Relaxed structures: ZnO

One point defect at a time was put into ZnO: O vacancy; Zn vacancy; Zn interstitial. The perfect cell has 32 atoms. Its lattice was held, and the atoms relaxed.

ZnO (Pbca), relaxed in r2SCAN:
{"group": "Pbca", "cell": {"a": 5.454, "b": 6.427, "c": 5.64}, "sites": [["O", "8c", 0.1867, 0.6322, 0.9095], ["Zn", "8c", 0.1834, 0.1341, 0.5898]]}

ZnO (Pbca), relaxed in PBEsol:
{"group": "Pbca", "cell": {"a": 5.468, "b": 6.419, "c": 5.624}, "sites": [["O", "8c", 0.1851, 0.6324, 0.4095], ["Zn", "8c", 0.1835, 0.1343, 0.0898]]}

A neutral O vacancy in ZnO (Pbca), 32-atom cell, relaxed in r2SCAN:
31
Lattice="-5.4545 0 -5.6398 5.4545 0 -5.6398 5.4545 -6.4274 0" pbc="T T T"
O 3.675 -4.092 -10.768
Zn 1.005 -0.875 -10.746
Zn 4.442 -4.063 -8.983
O 1.669 -0.795 -8.911
Zn 1.761 -5.543 -7.953
Zn 1.01 -2.382 -7.97
O 4.422 -2.331 -7.986
O 3.787 -5.577 -7.918
O -1.019 -2.381 -7.932
Zn 7.091 -5.558 -7.732
O 1.025 -5.58 -6.152
Zn 4.68 -5.521 -6.178
Zn 3.735 -2.354 -6.164
Zn -1.755 -2.358 -6.124
O 1.706 -2.358 -6.137
Zn 7.092 -4.248 -5.284
O 3.788 -4.088 -5.164
Zn 1.025 -0.782 -5.193
Zn 1.763 -4.102 -5.099
O 4.441 -0.859 -5.126
O -0.992 -0.817 -5.148
O 6.476 -4.086 -3.401
O 1.719 -0.825 -3.369
O 1.023 -4.091 -3.294
Zn 4.44 -4.085 -3.325
Zn 3.75 -0.861 -3.311
Zn -1.763 -0.803 -3.339
O 3.675 -5.548 -2.276
Zn 0.995 -2.329 -2.338
Zn 4.468 -5.567 -0.5
O 1.675 -2.4 -0.504

A neutral O vacancy in ZnO (Pbca), 32-atom cell, relaxed in PBEsol:
31
Lattice="-5.4681 0 -5.6241 5.4681 0 -5.6241 5.4681 -6.4187 0" pbc="T T T"
O 3.672 -4.088 -10.737
Zn 1.007 -0.875 -10.716
Zn 4.452 -4.06 -8.958
O 1.682 -0.795 -8.885
O 4.441 -2.326 -7.966
O 3.791 -5.569 -7.895
Zn 1.765 -5.535 -7.929
O -1.014 -2.378 -7.91
Zn 1.011 -2.377 -7.948
Zn 7.105 -5.549 -7.709
Zn 4.696 -5.511 -6.162
O 1.019 -5.571 -6.133
Zn -1.759 -2.354 -6.107
O 1.719 -2.352 -6.12
Zn 3.746 -2.35 -6.149
Zn 7.105 -4.245 -5.269
O 3.793 -4.084 -5.151
Zn 1.03 -0.777 -5.181
Zn 1.768 -4.097 -5.085
O 4.461 -0.86 -5.111
O -0.985 -0.817 -5.134
O 6.482 -4.083 -3.391
O 1.731 -0.824 -3.361
O 1.017 -4.087 -3.285
Zn 4.45 -4.083 -3.315
Zn 3.759 -0.862 -3.302
Zn -1.765 -0.802 -3.331
O 3.672 -5.539 -2.268
Zn 0.998 -2.324 -2.332
Zn 4.475 -5.559 -0.497
O 1.686 -2.397 -0.503

A neutral Zn vacancy in ZnO (Pbca), 32-atom cell, spin-polarized, relaxed in r2SCAN:
31
Lattice="-5.4545 0 -5.6398 5.4545 0 -5.6398 5.4545 -6.4274 0" pbc="T T T"
O 3.781 -4.077 -10.774
Zn 1.014 -0.871 -10.805
O 1.662 -0.795 -8.977
Zn 4.519 -3.995 -8.938
Zn 1.756 -5.59 -7.96
Zn 1.105 -2.362 -7.962
O 3.988 -2.439 -8.011
O 3.784 -5.568 -7.949
Zn 7.165 -5.532 -7.934
O -0.946 -2.343 -7.941
O 1.033 -5.581 -6.175
Zn -1.737 -2.351 -6.178
Zn 4.471 -5.55 -6.147
O 6.492 -5.589 -6.123
O 1.674 -2.371 -6.112
Zn 3.725 -2.358 -6.145
Zn 1.719 -4.07 -5.134
O 3.748 -4.062 -5.112
Zn 7.209 -4.087 -5.119
Zn 0.977 -0.88 -5.085
O 4.458 -0.864 -5.146
O -1.022 -0.839 -5.138
O 0.952 -4.219 -3.421
O 1.813 -0.736 -3.404
Zn 4.463 -4.052 -3.308
O 6.479 -4.077 -3.317
Zn 3.752 -0.874 -3.322
Zn -1.752 -0.842 -3.347
O 3.737 -5.568 -2.31
Zn 4.467 -5.572 -0.511
O 1.783 -2.371 -0.358

A neutral Zn vacancy in ZnO (Pbca), 32-atom cell, spin-polarized, relaxed in PBEsol:
31
Lattice="-5.4681 0 -5.6241 5.4681 0 -5.6241 5.4681 -6.4187 0" pbc="T T T"
Zn 1.022 -0.875 -10.778
O 3.787 -4.076 -10.742
Zn 4.532 -3.994 -8.913
O 1.675 -0.799 -8.949
O 4.017 -2.433 -7.987
Zn 1.759 -5.586 -7.945
O 3.79 -5.557 -7.924
Zn 7.18 -5.521 -7.913
Zn 1.097 -2.355 -7.938
O -0.947 -2.338 -7.918
O 1.027 -5.577 -6.164
Zn -1.743 -2.344 -6.157
O 6.5 -5.573 -6.105
Zn 4.482 -5.541 -6.129
O 1.686 -2.366 -6.095
Zn 3.73 -2.353 -6.127
Zn 1.719 -4.071 -5.121
O 3.745 -4.058 -5.097
Zn 7.226 -4.073 -5.104
Zn 0.987 -0.874 -5.066
O 4.481 -0.867 -5.133
O -1.01 -0.837 -5.12
O 0.946 -4.219 -3.416
O 1.828 -0.738 -3.396
O 6.485 -4.069 -3.305
Zn 4.472 -4.049 -3.298
Zn 3.757 -0.873 -3.316
Zn -1.761 -0.844 -3.34
O 3.736 -5.56 -2.304
Zn 4.479 -5.564 -0.509
O 1.8 -2.366 -0.358

A neutral Zn interstitial in ZnO (Pbca), 32-atom cell, relaxed in r2SCAN:
33
Lattice="-5.4545 0 -5.6398 5.4545 0 -5.6398 5.4545 -6.4274 0" pbc="T T T"
O 3.798 -4.118 -10.761
Zn 0.745 -0.858 -10.832
Zn 2.198 -2.287 -9.108
Zn 4.64 -4.037 -8.987
Zn -1.565 -0.762 -8.963
O 0.708 -0.82 -8.813
Zn 7.248 -5.749 -8.099
O 3.785 -5.472 -7.955
Zn 1.789 -5.498 -7.95
O 4.83 -2.39 -7.891
Zn 0.392 -2.255 -7.432
Zn 3.782 -2.426 -6.293
O 0.976 -5.601 -6.188
Zn 4.632 -5.578 -6.224
O 6.656 -5.632 -6.23
O 1.752 -2.454 -6.165
O 7.097 -2.377 -6.005
Zn -1.843 -2.295 -5.909
O -0.713 -0.871 -5.27
O 4.197 -0.828 -5.262
Zn 1.833 -4.183 -5.175
Zn 7.223 -4.195 -5.16
O 3.841 -4.102 -5.22
Zn 1.317 -0.844 -5.125
O 1.205 -4.115 -3.362
Zn 4.413 -4.063 -3.389
Zn -1.321 -0.938 -3.39
O 6.469 -3.941 -3.304
O 1.809 -0.784 -3.289
O 3.8 -5.67 -2.464
Zn 1.363 -2.423 -2.318
O 4.008 -2.491 -2.237
Zn 4.39 -5.553 -0.622

A neutral Zn interstitial in ZnO (Pbca), 32-atom cell, relaxed in PBEsol:
33
Lattice="-5.4681 0 -5.6241 5.4681 0 -5.6241 5.4681 -6.4187 0" pbc="T T T"
Zn 0.774 -0.872 -10.796
O 3.807 -4.112 -10.742
Zn 2.254 -2.32 -9.083
Zn 4.63 -4.026 -8.963
Zn -1.573 -0.767 -8.947
O 0.778 -0.824 -8.796
Zn 7.259 -5.724 -8.061
Zn 1.798 -5.499 -7.926
O 3.793 -5.477 -7.942
O 4.816 -2.376 -7.867
Zn 0.427 -2.275 -7.448
Zn 3.766 -2.412 -6.267
O 0.984 -5.601 -6.17
Zn 4.628 -5.559 -6.208
O 6.645 -5.619 -6.202
O 1.745 -2.447 -6.13
Zn -1.827 -2.296 -5.917
O 3.825 -4.092 -5.206
O -0.751 -0.851 -5.236
O 4.24 -0.834 -5.242
Zn 1.821 -4.181 -5.15
Zn 7.248 -4.186 -5.147
Zn 1.277 -0.843 -5.108
Zn 4.426 -4.058 -3.387
Zn -1.305 -0.901 -3.363
O 1.177 -4.104 -3.344
O 6.476 -3.956 -3.292
O 1.815 -0.791 -3.284
O 3.791 -5.647 -2.445
Zn 1.341 -2.415 -2.315
O 4.046 -2.474 -2.247
Zn 4.421 -5.551 -0.612
O 1.67 -2.375 -0.383
